Crystal record: LiSnBi (R-3m)

LiSnBi was modelled from LiSnAs (R-3m) by replacing As by Bi.

Method
The geometry is from r2SCAN (VASP, 520 eV cutoff) under symmetry constraints. Values from PBEsol (Quantum ESPRESSO), the machine-learned potential SevenNet-0 and mBEEF (VASP) follow a separate relaxation.

Computing times, on virtual CPUs of a shared Intel Xeon server
Method | k-points | One run
r2SCAN (VASP) | 7×7×7 | not given
r2SCAN (GPAW) | 7×7×7 | 10 min on 8 CPUs
PBEsol (Quantum ESPRESSO) | 7×7×7 | not given
r2SCAN+D3(BJ) (VASP) | 7×7×7 | not given
mBEEF (VASP) | 7×7×7 | not given
HSEsol (VASP) | 4×4×4 | not given
HSE06 (VASP) | 8×8×8 | not given
SevenNet-0 | n/a | under 1 s on 1 CPU
One run is the wall time to compute the 6-atom cell from scratch, at fixed geometry with those k-points, plus any analysis of its bands, orbitals and charges, which differs between methods. HSE06 (VASP) takes its exact exchange from every second k-point along each axis.

mBEEF is a meta-GGA that was fitted to molecules, solids and adsorption together.

Structure
Trigonal, R-3m (No. 166, hexagonal axes), with a = 4.609 Å, c = 27.219 Å
Li 6c (0, 0, 0.2011)
Bi 6c (0, 0, 0.0937)
Sn 6c (0, 0, 0.3706)

Properties
Property | Method and value
Formation energy (eV/atom) | r2SCAN gives −0.203, PBEsol gives −0.189, SevenNet-0 gives −0.186, mBEEF gives −0.185
Volume per atom (Å³) | r2SCAN gives 27.82, PBEsol gives 27.10, SevenNet-0 gives 28.54, mBEEF gives 27.04
Bulk modulus (GPa) | SevenNet-0 gives 32

It has no band gap in r2SCAN.

Stability
At 0 K, SevenNet-0 finds no imaginary vibration in a supercell of 24 atoms.